Relaxed structures: Rb5CoTeO2

In Rb5CoTeO2, one Rb atom in 20 (10-fold site) was replaced by Ca, Cs or Ba. All runs used one cell of 36 atoms, in which the atoms and the lattice relaxed.

Rb5CoTeO2 (P4/mmm), spin-polarized, relaxed in r2SCAN (our DFT code):
{"group": "P4/mmm", "cell": {"a": 5.682, "c": 9.175}, "sites": [["Co", "1b", 0, 0, 0.5], ["O", "2g", 0, 0, 0.3106], ["Rb", "1a", 0, 0, 0], ["Rb", "4i", 0, 0.5, 0.2756], ["Te", "1c", 0.5, 0.5, 0]]}

Rb5CoTeO2 (P4/mmm), spin-polarized, relaxed in PBEsol (our DFT code):
{"group": "P4/mmm", "cell": {"a": 5.629, "c": 9.072}, "sites": [["Co", "1b", 0, 0, 0.5], ["O", "2g", 0, 0, 0.3097], ["Rb", "1a", 0, 0, 0], ["Rb", "4i", 0, 0.5, 0.2765], ["Te", "1c", 0.5, 0.5, 0]]}

Rb5CoTeO2 (P4/mmm), spin-polarized, relaxed in r2SCAN+rVV10 (our DFT code):
{"group": "P4/mmm", "cell": {"a": 5.631, "c": 9.116}, "sites": [["Co", "1b", 0, 0, 0.5], ["O", "2g", 0, 0, 0.3097], ["Rb", "1a", 0, 0, 0], ["Rb", "4i", 0, 0.5, 0.2752], ["Te", "1c", 0.5, 0.5, 0]]}

Rb5CoTeO2 (P4/mmm), spin-polarized, relaxed in HSE06 (VASP):
{"group": "P4/mmm", "cell": {"a": 5.697, "c": 9.234}, "sites": [["Co", "1b", 0, 0, 0.5], ["O", "2g", 0, 0, 0.3103], ["Rb", "1a", 0, 0, 0], ["Rb", "4i", 0, 0.5, 0.2729], ["Te", "1c", 0.5, 0.5, 0]]}

Ca substituting for Rb (10-fold site) in Rb5CoTeO2 (P4/mmm), 1 in 20, spin-polarized, relaxed in r2SCAN (our DFT code):
{"group": "Imm2", "cell": {"a": 11.418, "b": 17.879, "c": 11.478}, "sites": [["Ca", "2a", 0, 0, 0.9433], ["Co", "4d", 0, 0.2232, 0.9996], ["Co", "4d", 0, 0.2508, 0.4954], ["O", "4d", 0, 0.1217, 0.9903], ["O", "4d", 0, 0.1533, 0.4937], ["O", "4d", 0, 0.321, 0.0043], ["O", "4d", 0, 0.3481, 0.4992], ["Rb", "2a", 0, 0, 0.5078], ["Rb", "2b", 0, 0.5, 0.003], ["Rb", "2b", 0, 0.5, 0.5029], ["Rb", "4d", 0, 0.1249, 0.2506], ["Rb", "4d", 0, 0.1463, 0.737], ["Rb", "4d", 0, 0.3538, 0.2495], ["Rb", "4d", 0, 0.3564, 0.7548], ["Rb", "8e", 0.2447, 0.3672, 0.5113], ["Rb", "8e", 0.2478, 0.3542, 0.9995], ["Te", "4c", 0.2361, 0, 0.7589], ["Te", "4c", 0.2367, 0.5, 0.7656]]}

Ca substituting for Rb (10-fold site) in Rb5CoTeO2 (P4/mmm), 1 in 20, spin-polarized, relaxed in PBEsol (our DFT code):
{"group": "Imm2", "cell": {"a": 11.315, "b": 17.686, "c": 11.361}, "sites": [["Ca", "2a", 0, 0, 0.9428], ["Co", "4d", 0, 0.2234, 0.999], ["Co", "4d", 0, 0.2507, 0.4956], ["O", "4d", 0, 0.1227, 0.9911], ["O", "4d", 0, 0.1533, 0.492], ["O", "4d", 0, 0.3206, 0.0034], ["O", "4d", 0, 0.348, 0.5014], ["Rb", "2a", 0, 0, 0.509], ["Rb", "2b", 0, 0.5, 0.0009], ["Rb", "2b", 0, 0.5, 0.505], ["Rb", "4d", 0, 0.1251, 0.2496], ["Rb", "4d", 0, 0.1475, 0.7376], ["Rb", "4d", 0, 0.3525, 0.2501], ["Rb", "4d", 0, 0.3557, 0.7548], ["Rb", "8e", 0.2455, 0.3663, 0.5104], ["Rb", "8e", 0.2483, 0.3533, 0.9997], ["Te", "4c", 0.2345, 0, 0.7597], ["Te", "4c", 0.2364, 0.5, 0.7659]]}

Ca substituting for Rb (10-fold site) in Rb5CoTeO2 (P4/mmm), 1 in 20, spin-polarized, relaxed in r2SCAN+rVV10 (our DFT code):
{"group": "Imm2", "cell": {"a": 11.31, "b": 17.768, "c": 11.361}, "sites": [["Ca", "2b", 0, 0.5, 0.054], ["Co", "4d", 0, 0.2494, 0.5049], ["Co", "4d", 0, 0.2752, 0.0003], ["O", "4d", 0, 0.1516, 0.5008], ["O", "4d", 0, 0.177, 0.996], ["O", "4d", 0, 0.3472, 0.5063], ["O", "4d", 0, 0.3772, 0.0092], ["Rb", "2a", 0, 0, 0.497], ["Rb", "2a", 0, 0, 0.9966], ["Rb", "2b", 0, 0.5, 0.493], ["Rb", "4d", 0, 0.1434, 0.2455], ["Rb", "4d", 0, 0.1448, 0.7506], ["Rb", "4d", 0, 0.3536, 0.2623], ["Rb", "4d", 0, 0.3741, 0.7498], ["Rb", "8e", 0.2449, 0.1337, 0.4887], ["Rb", "8e", 0.2479, 0.1449, 0], ["Te", "4c", 0.2369, 0.5, 0.2411], ["Te", "4c", 0.238, 0, 0.2362]]}

Ca substituting for Rb (10-fold site) in Rb5CoTeO2 (P4/mmm), 1 in 20, spin-polarized, relaxed in HSE06 (our DFT code):
{"group": "Imm2", "cell": {"a": 11.474, "b": 17.949, "c": 11.538}, "sites": [["Ca", "2a", 0, 0, 0.9423], ["Co", "4d", 0, 0.2217, 0.9993], ["Co", "4d", 0, 0.2509, 0.4955], ["O", "4d", 0, 0.1203, 0.9908], ["O", "4d", 0, 0.1534, 0.4932], ["O", "4d", 0, 0.3196, 0.0045], ["O", "4d", 0, 0.3484, 0.4996], ["Rb", "2a", 0, 0, 0.509], ["Rb", "2b", 0, 0.5, 0.0011], ["Rb", "2b", 0, 0.5, 0.5035], ["Rb", "4d", 0, 0.1229, 0.2516], ["Rb", "4d", 0, 0.1454, 0.7358], ["Rb", "4d", 0, 0.3538, 0.2492], ["Rb", "4d", 0, 0.3571, 0.7554], ["Rb", "8e", 0.2441, 0.3689, 0.5108], ["Rb", "8e", 0.2475, 0.3546, 0.9994], ["Te", "4c", 0.2354, 0, 0.7588], ["Te", "4c", 0.2354, 0.5, 0.767]]}

Cs substituting for Rb (10-fold site) in Rb5CoTeO2 (P4/mmm), 1 in 20, spin-polarized, relaxed in r2SCAN (our DFT code):
{"group": "I4/mmm", "cell": {"a": 11.371, "c": 18.486}, "sites": [["Co", "4d", 0, 0.5, 0.25], ["Co", "4e", 0, 0, 0.2531], ["Cs", "2a", 0, 0, 0], ["O", "4e", 0, 0, 0.1593], ["O", "4e", 0, 0, 0.347], ["O", "8g", 0, 0.5, 0.1559], ["Rb", "2b", 0, 0, 0.5], ["Rb", "4c", 0, 0.5, 0], ["Rb", "16n", 0, 0.25, 0.3632], ["Rb", "16n", 0, 0.2504, 0.1391], ["Te", "8h", 0.249, 0.249, 0.5]]}

Cs substituting for Rb (10-fold site) in Rb5CoTeO2 (P4/mmm), 1 in 20, spin-polarized, relaxed in PBEsol (our DFT code):
{"group": "I4/mmm", "cell": {"a": 11.263, "c": 18.27}, "sites": [["Co", "4d", 0, 0.5, 0.25], ["Co", "4e", 0, 0, 0.253], ["Cs", "2a", 0, 0, 0], ["O", "4e", 0, 0, 0.1587], ["O", "4e", 0, 0, 0.3474], ["O", "8g", 0, 0.5, 0.1554], ["Rb", "2b", 0, 0, 0.5], ["Rb", "4c", 0, 0.5, 0], ["Rb", "16n", 0, 0.25, 0.3627], ["Rb", "16n", 0, 0.2503, 0.1395], ["Te", "8h", 0.2492, 0.2492, 0.5]]}

Cs substituting for Rb (10-fold site) in Rb5CoTeO2 (P4/mmm), 1 in 20, spin-polarized, relaxed in r2SCAN+rVV10 (our DFT code):
{"group": "I4/mmm", "cell": {"a": 11.27, "c": 18.36}, "sites": [["Co", "4d", 0, 0.5, 0.25], ["Co", "4e", 0, 0, 0.2531], ["Cs", "2a", 0, 0, 0], ["O", "4e", 0, 0, 0.1588], ["O", "4e", 0, 0, 0.3475], ["O", "8g", 0, 0.5, 0.1554], ["Rb", "2b", 0, 0, 0.5], ["Rb", "4c", 0, 0.5, 0], ["Rb", "16n", 0, 0.2501, 0.3633], ["Rb", "16n", 0, 0.2503, 0.1387], ["Te", "8h", 0.2489, 0.2489, 0.5]]}

Cs substituting for Rb (10-fold site) in Rb5CoTeO2 (P4/mmm), 1 in 20, spin-polarized, relaxed in HSE06 (VASP):
{"group": "I4/mmm", "cell": {"a": 11.397, "c": 18.611}, "sites": [["Co", "4d", 0, 0.5, 0.25], ["Co", "4e", 0, 0, 0.2531], ["Cs", "2a", 0, 0, 0], ["O", "4e", 0, 0, 0.1591], ["O", "4e", 0, 0, 0.3471], ["O", "8g", 0, 0.5, 0.1558], ["Rb", "2b", 0, 0, 0.5], ["Rb", "4c", 0, 0.5, 0], ["Rb", "16n", 0, 0.25, 0.3645], ["Rb", "16n", 0, 0.2505, 0.1379], ["Te", "8h", 0.2493, 0.2493, 0.5]]}

Ba substituting for Rb (10-fold site) in Rb5CoTeO2 (P4/mmm), 1 in 20, spin-polarized, relaxed in r2SCAN (our DFT code):
{"group": "I4/mmm", "cell": {"a": 11.404, "c": 18.131}, "sites": [["Ba", "2a", 0, 0, 0], ["Co", "4d", 0, 0.5, 0.25], ["Co", "4e", 0, 0, 0.2413], ["O", "4e", 0, 0, 0.1432], ["O", "4e", 0, 0, 0.3374], ["O", "8g", 0, 0.5, 0.1541], ["Rb", "2b", 0, 0, 0.5], ["Rb", "4c", 0, 0.5, 0], ["Rb", "16n", 0, 0.25, 0.36], ["Rb", "16n", 0, 0.2551, 0.1425], ["Te", "8h", 0.2427, 0.2427, 0]]}

Ba substituting for Rb (10-fold site) in Rb5CoTeO2 (P4/mmm), 1 in 20, spin-polarized, relaxed in PBEsol (our DFT code):
{"group": "I4/mmm", "cell": {"a": 11.286, "c": 17.956}, "sites": [["Ba", "2a", 0, 0, 0], ["Co", "4d", 0, 0.5, 0.25], ["Co", "4e", 0, 0, 0.2416], ["O", "4e", 0, 0, 0.1433], ["O", "4e", 0, 0, 0.3377], ["O", "8g", 0, 0.5, 0.1539], ["Rb", "2b", 0, 0, 0.5], ["Rb", "4c", 0, 0.5, 0], ["Rb", "16n", 0, 0.2503, 0.3596], ["Rb", "16n", 0, 0.2543, 0.1428], ["Te", "8h", 0.2421, 0.2421, 0]]}

Ba substituting for Rb (10-fold site) in Rb5CoTeO2 (P4/mmm), 1 in 20, spin-polarized, relaxed in r2SCAN+rVV10 (our DFT code):
{"group": "I4/mmm", "cell": {"a": 11.3, "c": 18.016}, "sites": [["Ba", "2a", 0, 0, 0], ["Co", "4d", 0, 0.5, 0.25], ["Co", "4e", 0, 0, 0.2422], ["O", "4e", 0, 0, 0.1437], ["O", "4e", 0, 0, 0.3387], ["O", "8g", 0, 0.5, 0.1537], ["Rb", "2b", 0, 0, 0.5], ["Rb", "4c", 0, 0.5, 0], ["Rb", "16n", 0, 0.25, 0.3607], ["Rb", "16n", 0, 0.2547, 0.1428], ["Te", "8h", 0.2426, 0.2426, 0]]}

Ba substituting for Rb (10-fold site) in Rb5CoTeO2 (P4/mmm), 1 in 20, spin-polarized, relaxed in HSE06 (VASP):
{"group": "I4/mmm", "cell": {"a": 11.453, "c": 18.206}, "sites": [["Ba", "2a", 0, 0, 0], ["Co", "4d", 0, 0.5, 0.25], ["Co", "4e", 0, 0, 0.2399], ["O", "4e", 0, 0, 0.1413], ["O", "4e", 0, 0, 0.3364], ["O", "8g", 0, 0.5, 0.1538], ["Rb", "2b", 0, 0, 0.5], ["Rb", "4c", 0, 0.5, 0], ["Rb", "16n", 0, 0.2497, 0.3609], ["Rb", "16n", 0, 0.2558, 0.1406], ["Te", "8h", 0.243, 0.243, 0]]}
